Relaxed structures: Ti2W3C2N3

One point defect at a time was put into Ti2W3C2N3: N vacancy (site 3 of 3); W vacancy (site 2 of 3). The perfect cell has 40 atoms. Its lattice was held, and the atoms relaxed.

Ti2W3C2N3 (P3m1), spin-polarized, relaxed in PBEsol:
{"group": "P3m1", "cell": {"a": 2.886, "c": 13.911}, "sites": [["C", "1b", "1/3", "2/3", 0.1996], ["C", "1b", "1/3", "2/3", 0.6], ["N", "1b", "1/3", "2/3", 0.3973], ["N", "1b", "1/3", "2/3", 0.8036], ["N", "1b", "1/3", "2/3", 0.9989], ["Ti", "1c", "2/3", "1/3", 0.5053], ["Ti", "1c", "2/3", "1/3", 0.6949], ["W", "1c", "2/3", "1/3", 0.1008], ["W", "1c", "2/3", "1/3", 0.3023], ["W", "1c", "2/3", "1/3", 0.8972]]}

A neutral N vacancy (site 3 of 3) in Ti2W3C2N3 (P3m1), 40-atom cell, spin-polarized, relaxed in PBEsol:
{"group": "P3m1", "cell": {"a": 5.772, "c": 13.911}, "sites": [["C", "1a", 0, 0, 0.2024], ["C", "1a", 0, 0, 0.5933], ["C", "3d", 0.5003, 0.0007, 0.6008], ["C", "3d", 0.5004, 0.0008, 0.1996], ["N", "1a", 0, 0, 0.8026], ["N", "1a", 0, 0, 0.9983], ["N", "3d", 0.0008, 0.5004, 0.999], ["N", "3d", 0.0009, 0.5005, 0.3975], ["N", "3d", 0.5001, 0.0003, 0.8039], ["Ti", "1c", "2/3", "1/3", 0.5044], ["Ti", "1c", "2/3", "1/3", 0.6957], ["Ti", "3d", 0.1658, 0.3316, 0.6944], ["Ti", "3d", 0.172, 0.3439, 0.5064], ["W", "1c", "2/3", "1/3", 0.1006], ["W", "1c", "2/3", "1/3", 0.3027], ["W", "1c", "2/3", "1/3", 0.8974], ["W", "3d", 0.1666, 0.3331, 0.1013], ["W", "3d", 0.1667, 0.3334, 0.8971], ["W", "3d", 0.1682, 0.3365, 0.3019]]}

A neutral N vacancy (site 3 of 3) in Ti2W3C2N3 (P3m1), 40-atom cell, spin-polarized, relaxed in r2SCAN (doubtful):
{"group": "P3m1", "cell": {"a": 5.801, "c": 14.043}, "sites": [["C", "1a", 0, 0, 0.2013], ["C", "1a", 0, 0, 0.5953], ["C", "3d", 0.0004, 0.5002, 0.601], ["C", "3d", 0.5004, 0.0007, 0.1987], ["N", "1a", 0, 0, 0.8054], ["N", "1a", 0, 0, 0.9986], ["N", "3d", 0.0006, 0.5003, 0.9993], ["N", "3d", 0.0009, 0.5005, 0.3954], ["N", "3d", 0.5002, 0.0003, 0.8062], ["Ti", "1c", "2/3", "1/3", 0.5024], ["Ti", "1c", "2/3", "1/3", 0.6947], ["Ti", "3d", 0.1662, 0.3324, 0.6943], ["Ti", "3d", 0.1701, 0.3403, 0.5062], ["W", "1c", "2/3", "1/3", 0.101], ["W", "1c", "2/3", "1/3", 0.3013], ["W", "1c", "2/3", "1/3", 0.8984], ["W", "3d", 0.1666, 0.3332, 0.1016], ["W", "3d", 0.1667, 0.3334, 0.898], ["W", "3d", 0.1685, 0.337, 0.3008]]}

A neutral W vacancy (site 2 of 3) in Ti2W3C2N3 (P3m1), 40-atom cell, spin-polarized, relaxed in PBEsol:
{"group": "P3m1", "cell": {"a": 5.772, "c": 13.911}, "sites": [["C", "1a", 0, 0, 0.203], ["C", "1a", 0, 0, 0.6036], ["C", "3d", 0.004, 0.502, 0.1994], ["C", "3d", 0.0088, 0.5044, 0.5982], ["N", "1a", 0, 0, 0.3969], ["N", "1a", 0, 0, 0.8042], ["N", "1a", 0, 0, 0.9983], ["N", "3d", 0.0005, 0.5003, 0.9997], ["N", "3d", 0.0256, 0.5128, 0.4038], ["N", "3d", 0.5009, 0.0018, 0.8045], ["Ti", "1c", "2/3", "1/3", 0.467], ["Ti", "1c", "2/3", "1/3", 0.6811], ["Ti", "3d", 0.1656, 0.3313, 0.6965], ["Ti", "3d", 0.1683, 0.3366, 0.5054], ["W", "1c", "2/3", "1/3", 0.107], ["W", "1c", "2/3", "1/3", 0.8984], ["W", "3d", 0.1675, 0.3349, 0.8984], ["W", "3d", 0.1686, 0.3373, 0.1029], ["W", "3d", 0.1692, 0.3384, 0.3039]]}
